Relaxed structures: Cs2Ge2Cl3Br3

One point defect at a time was put into Cs2Ge2Cl3Br3: Cl vacancy (1-fold site); Br-on-Cl antisite (1-fold site). The perfect cell has 30 atoms. Its lattice was held, and the atoms relaxed.

A neutral Cl vacancy (1-fold site) in Cs2Ge2Cl3Br3 (Cm), 30-atom cell, spin-polarized, relaxed in PBEsol (VASP):
29
Lattice="-7.6635 0 -0.0764 0.1827 0 -10.8968 3.8318 -11.47 0.0382" pbc="T T T"
Cs 0.194 -7.505 -10.862
Cs -3.638 -3.965 -10.9
Cs 0.15 0 -10.847
Cl -5.425 -1.756 -8.559
Cl -1.593 -9.714 -8.52
Ge -3.813 0 -8.374
Cl 2.226 -9.383 -8.292
Cl -1.605 -2.087 -8.33
Ge -3.799 -7.654 -8.197
Cl -5.417 -5.886 -8.239
Cl -1.585 -5.584 -8.201
Ge 0.033 -3.816 -8.159
Br -3.793 0 -5.86
Br -3.685 -7.746 -5.623
Br 0.147 -3.724 -5.584
Cs 0.13 -7.664 -5.474
Cs -3.702 -3.806 -5.512
Cs 0.053 0 -5.394
Br -5.663 -5.752 -2.811
Br -1.831 -5.718 -2.773
Br -5.632 -1.858 -2.656
Br -1.885 -1.894 -2.652
Br -1.8 -9.612 -2.618
Br 1.947 -9.576 -2.614
Ge -3.855 -7.687 -2.586
Ge -0.023 -3.783 -2.548
Ge -3.881 0 -2.013
Cl -3.843 -7.579 -0.186
Cl -0.011 -3.891 -0.148

A neutral Br-on-Cl antisite (1-fold site) in Cs2Ge2Cl3Br3 (Cm), 30-atom cell, relaxed in PBEsol (VASP):
30
Lattice="-7.6635 0 -0.0764 0.1827 0 -10.8968 3.8318 -11.47 0.0382" pbc="T T T"
Cs -3.645 -3.842 -10.885
Cs -7.455 0 -10.926
Cs 0.187 -7.628 -10.847
Cl -5.458 -5.891 -8.33
Cl -1.627 -5.579 -8.292
Cl -1.636 -9.717 -8.206
Cl 2.198 -9.397 -8.2
Ge -3.835 -7.647 -8.199
Ge -0.003 -3.823 -8.16
Cl -1.634 -2.073 -8.238
Cl -5.467 -1.753 -8.244
Ge -3.841 0 -8.163
Br -3.725 -7.611 -5.629
Br 0.107 -3.859 -5.591
Cs -7.554 0 -5.586
Br -3.703 0 -5.559
Cs 0.107 -7.647 -5.504
Cs -3.725 -3.823 -5.542
Br -1.84 -9.565 -2.76
Br -5.672 -1.905 -2.798
Br -1.84 -1.919 -2.756
Br 1.991 -9.551 -2.718
Br -5.679 -5.746 -2.737
Br -1.847 -5.724 -2.699
Ge -3.808 0 -2.694
Ge -3.81 -7.65 -2.598
Ge 0.021 -3.82 -2.56
Cl -3.796 -7.687 -0.198
Cl 0.036 -3.783 -0.159
Br -3.768 0 -0.097
